Relaxed structures: GaInP2

In GaInP2, every P atom was replaced by As or Sb. Each began in the structure of GaInP2, and the atoms and the lattice relaxed within its symmetry.

GaInAs2 (P-4m2), held on the lattice of GaInP2, relaxed in PBEsol (VASP):
{"group": "P-4m2", "cell": {"a": 3.988, "c": 5.69}, "sites": [["As", "2g", 0, 0.5, 0.2713], ["Ga", "1c", 0.5, 0.5, 0.5], ["In", "1a", 0, 0, 0]]}
